Relaxed structures: K2MgCoH6

One point defect at a time was put into K2MgCoH6: K vacancy; K interstitial; Li interstitial. The perfect cell has 30 atoms. Its lattice was held, and the atoms relaxed.

K2MgCoH6 (P-3), relaxed in r2SCAN:
{"group": "P-3", "cell": {"a": 5.769, "c": 4.82}, "sites": [["Co", "1b", 0, 0, 0.5], ["H", "6g", 0.1313, 0.2635, 0.6917], ["K", "2d", "1/3", "2/3", 0.3131], ["Mg", "1a", 0, 0, 0]]}

K2MgCoH6 (P-3), relaxed in PBEsol:
{"group": "P-3", "cell": {"a": 5.73, "c": 4.821}, "sites": [["Co", "1b", 0, 0, 0.5], ["H", "6g", 0.1324, 0.8665, 0.3136], ["K", "2d", "1/3", "2/3", 0.6889], ["Mg", "1a", 0, 0, 0]]}

K2MgCoH6 (P-3), relaxed in r2SCAN+rVV10:
{"group": "P-3", "cell": {"a": 5.715, "c": 4.805}, "sites": [["Co", "1b", 0, 0, 0.5], ["H", "6g", 0.1329, 0.8665, 0.308], ["K", "2d", "1/3", "2/3", 0.6906], ["Mg", "1a", 0, 0, 0]]}

A neutral K vacancy in K2MgCoH6 (P-3), 30-atom cell, relaxed in r2SCAN:
{"group": "R3", "cell": {"a": 9.992, "c": 14.459}, "sites": [["Co", "9b", 0.0158, 0.3353, 0.5013], ["H", "9b", 0.0161, 0.2047, 0.5643], ["H", "9b", 0.0165, 0.4691, 0.4417], ["H", "9b", 0.1159, 0.4468, 0.8979], ["H", "9b", 0.1277, 0.3455, 0.1057], ["H", "9b", 0.1406, 0.3349, 0.4335], ["H", "9b", 0.1476, 0.4641, 0.5627], ["K", "3a", 0, 0, 0.4346], ["K", "3a", 0, 0, 0.7695], ["K", "9b", 0.0033, 0.6889, 0.2219], ["Mg", "9b", 0.0184, 0.341, 0.6684]]}

A neutral K vacancy in K2MgCoH6 (P-3), 30-atom cell, relaxed in PBEsol:
{"group": "R3", "cell": {"a": 9.925, "c": 14.462}, "sites": [["Co", "9b", 0.017, 0.3353, 0.168], ["H", "9b", 0.0171, 0.2036, 0.2297], ["H", "9b", 0.0174, 0.4704, 0.1105], ["H", "9b", 0.1166, 0.4475, 0.5624], ["H", "9b", 0.129, 0.3467, 0.7743], ["H", "9b", 0.1426, 0.3347, 0.1013], ["H", "9b", 0.1505, 0.4657, 0.2277], ["K", "3a", 0, 0, 0.101], ["K", "3a", 0, 0, 0.4346], ["K", "9b", 0.0037, 0.6893, 0.889], ["Mg", "9b", 0.0194, 0.342, 0.3352]]}

A neutral K vacancy in K2MgCoH6 (P-3), 30-atom cell, relaxed in r2SCAN+rVV10:
{"group": "R3", "cell": {"a": 9.899, "c": 14.416}, "sites": [["Co", "9b", 0.0152, 0.3356, 0.1679], ["H", "9b", 0.015, 0.4703, 0.1084], ["H", "9b", 0.0161, 0.2041, 0.2313], ["H", "9b", 0.1179, 0.4481, 0.5651], ["H", "9b", 0.1293, 0.3444, 0.7727], ["H", "9b", 0.1406, 0.3348, 0.0996], ["H", "9b", 0.1493, 0.4667, 0.2285], ["K", "3a", 0, 0, 0.0993], ["K", "3a", 0, 0, 0.433], ["K", "9b", 0.0039, 0.688, 0.8904], ["Mg", "9b", 0.021, 0.3445, 0.3351]]}

A neutral K interstitial in K2MgCoH6 (P-3), 30-atom cell, spin-polarized, relaxed in r2SCAN:
{"group": "R3", "cell": {"a": 9.992, "c": 14.459}, "sites": [["Co", "9b", 0.001, 0.3365, 0.8356], ["H", "9b", 0.0002, 0.4685, 0.4331], ["H", "9b", 0.0015, 0.1961, 0.903], ["H", "9b", 0.0134, 0.4725, 0.1044], ["H", "9b", 0.1316, 0.4554, 0.2451], ["H", "9b", 0.1381, 0.466, 0.8974], ["H", "9b", 0.1461, 0.3415, 0.1004], ["K", "3a", 0, 0, 0.0795], ["K", "3a", 0, 0, 0.322], ["K", "3a", 0, 0, 0.5107], ["K", "3a", 0, 0, 0.774], ["K", "9b", 0.0093, 0.6668, 0.5614], ["Mg", "9b", 0.0073, 0.3405, 0.6699]]}

A neutral K interstitial in K2MgCoH6 (P-3), 30-atom cell, spin-polarized, relaxed in PBEsol:
{"group": "R3", "cell": {"a": 9.925, "c": 14.462}, "sites": [["Co", "9b", 0.001, 0.3301, 0.8358], ["H", "9b", 0.0008, 0.199, 0.5637], ["H", "9b", 0.0022, 0.4675, 0.1042], ["H", "9b", 0.0151, 0.471, 0.7741], ["H", "9b", 0.129, 0.4486, 0.9061], ["H", "9b", 0.139, 0.3354, 0.7732], ["H", "9b", 0.1415, 0.4647, 0.562], ["K", "3a", 0, 0, 0.1796], ["K", "3a", 0, 0, 0.4418], ["K", "3a", 0, 0, 0.75], ["K", "3a", 0, 0, 0.9894], ["K", "9b", 0.0095, 0.667, 0.2254], ["Mg", "9b", 0.0002, 0.3266, 0.67]]}

A neutral K interstitial in K2MgCoH6 (P-3), 30-atom cell, spin-polarized, relaxed in r2SCAN+rVV10:
{"group": "R3", "cell": {"a": 9.899, "c": 14.416}, "sites": [["Co", "9b", 0.0006, 0.3359, 0.5022], ["H", "9b", 0.0001, 0.4699, 0.0998], ["H", "9b", 0.0018, 0.1945, 0.5698], ["H", "9b", 0.0127, 0.4739, 0.7706], ["H", "9b", 0.1319, 0.4571, 0.9119], ["H", "9b", 0.1386, 0.4671, 0.5638], ["H", "9b", 0.148, 0.343, 0.7669], ["K", "3a", 0, 0, 0.1758], ["K", "3a", 0, 0, 0.4397], ["K", "3a", 0, 0, 0.7463], ["K", "3a", 0, 0, 0.9886], ["K", "9b", 0.0088, 0.6672, 0.2296], ["Mg", "9b", 0.0076, 0.3406, 0.3365]]}

A neutral Li interstitial in K2MgCoH6 (P-3), 30-atom cell, relaxed in r2SCAN:
{"group": "R3", "cell": {"a": 9.992, "c": 14.459}, "sites": [["Co", "9b", 0.0087, 0.686, 0.5005], ["H", "9b", 0.0221, 0.7853, 0.0961], ["H", "9b", 0.024, 0.8329, 0.4483], ["H", "9b", 0.1249, 0.79, 0.8883], ["H", "9b", 0.1292, 0.7949, 0.5741], ["H", "9b", 0.1407, 0.691, 0.4339], ["H", "9b", 0.1418, 0.7935, 0.2258], ["K", "3a", 0, 0, 0.1824], ["K", "3a", 0, 0, 0.6141], ["K", "3a", 0, 0, 0.9015], ["K", "9b", 0.0019, 0.3473, 0.4438], ["Li", "3a", 0, 0, 0.4123], ["Mg", "9b", 0.0036, 0.7197, 0.3314]]}

A neutral Li interstitial in K2MgCoH6 (P-3), 30-atom cell, relaxed in PBEsol:
{"group": "R3", "cell": {"a": 9.925, "c": 14.462}, "sites": [["Co", "9b", 0.0073, 0.6838, 0.8444], ["H", "9b", 0.0191, 0.7883, 0.4423], ["H", "9b", 0.023, 0.8314, 0.7917], ["H", "9b", 0.1272, 0.7924, 0.2321], ["H", "9b", 0.1303, 0.7963, 0.9166], ["H", "9b", 0.1406, 0.6878, 0.7795], ["H", "9b", 0.143, 0.7964, 0.5687], ["K", "3a", 0, 0, 0.246], ["K", "3a", 0, 0, 0.5321], ["K", "3a", 0, 0, 0.9574], ["K", "9b", 0.0024, 0.3469, 0.786], ["Li", "3a", 0, 0, 0.7571], ["Mg", "9b", 0.0027, 0.7126, 0.6757]]}

A neutral Li interstitial in K2MgCoH6 (P-3), 30-atom cell, relaxed in r2SCAN+rVV10:
{"group": "R3", "cell": {"a": 9.899, "c": 14.416}, "sites": [["Co", "9b", 0.0089, 0.6861, 0.8447], ["H", "9b", 0.0216, 0.7862, 0.4401], ["H", "9b", 0.0249, 0.834, 0.7922], ["H", "9b", 0.1261, 0.7913, 0.2327], ["H", "9b", 0.1309, 0.7967, 0.9185], ["H", "9b", 0.1422, 0.6906, 0.7781], ["H", "9b", 0.1434, 0.795, 0.5698], ["K", "3a", 0, 0, 0.2471], ["K", "3a", 0, 0, 0.5273], ["K", "3a", 0, 0, 0.959], ["K", "9b", 0.0014, 0.3487, 0.7858], ["Li", "3a", 0, 0, 0.7582], ["Mg", "9b", 0.0039, 0.7195, 0.6755]]}
